Crystal record: SrCaAg2Zn2Si4 (C222)

SrCaAg2Zn2Si4 was derived from SrAgCuSi2 (I-4m2) by replacing 50% of the Sr by Ca in an ordered pattern, then replacing Cu by Zn.

How was it computed?
We optimised the atoms and lattice with plane-wave r2SCAN in our DFT code, keeping the symmetry. For comparison we relaxed it with PBEsol (our DFT code) and the machine-learned potential MACE-MPA-0.

Computing times, on virtual CPUs of a shared AMD EPYC server
Method | k-points | One run
r2SCAN (our DFT code) | 6×6×5 | 89 s on 1 CPU
PBEsol (our DFT code) | 6×6×5 | 48 s on 1 CPU
r2SCAN (our DFT code, second run) | 6×6×5 | 59 s on 1 CPU
mBEEF (VASP) | 6×6×5 | not given
HSE06 (our DFT code) | 6×6×5 | 98 s on 6 CPUs
MACE-MPA-0 | n/a | under 1 s on 1 CPU
One run is the wall time to compute the 10-atom cell from scratch, at fixed geometry with those k-points, plus any analysis of its bands, orbitals and charges, which differs between methods.

The density of states is a broadened average over interpolated bands, and can be 20% or more from the value at the Fermi level itself.

Where are the atoms?
The crystal is orthorhombic (C222). Its primitive cell in POSCAR format:
SrCaAg2Zn2Si4
1.0
-2.1301 -2.1301 -5.2515
2.1301 2.1301 -5.2515
4.2472 -4.2472 0
Si Zn Ca Sr Ag
4 2 1 1 2
Direct
0.1118 0.1118 0.5
0.6115 0.6115 0
0.3885 0.3885 0
0.8882 0.8882 0.5
0 0.5 0.7521
0.5 0 0.2479
0 0 0
0.5 0.5 0.5
0.5 0 0.7525
0 0.5 0.2475

What does the calculation predict?
Property | Method and value
Formation energy (eV/atom) | r2SCAN gives −0.337, PBEsol gives −0.362, MACE-MPA-0 gives −0.308
Volume per atom (Å³) | r2SCAN gives 19.00, PBEsol gives 18.48, MACE-MPA-0 gives 19.40
Bulk modulus (GPa) | PBEsol gives 82, MACE-MPA-0 gives 66
Density of states at E_F (states/eV per atom) | r2SCAN gives 0.22, PBEsol gives 0.24
Shear modulus (GPa) | PBEsol gives 52, MACE-MPA-0 gives 36
Debye temperature from elasticity (K) | PBEsol gives 392, MACE-MPA-0 gives 332

It has no band gap in r2SCAN. It has none in HSE06 either.

What is known of its stability?
At 0 K, r2SCAN finds no imaginary vibration at the zone centre.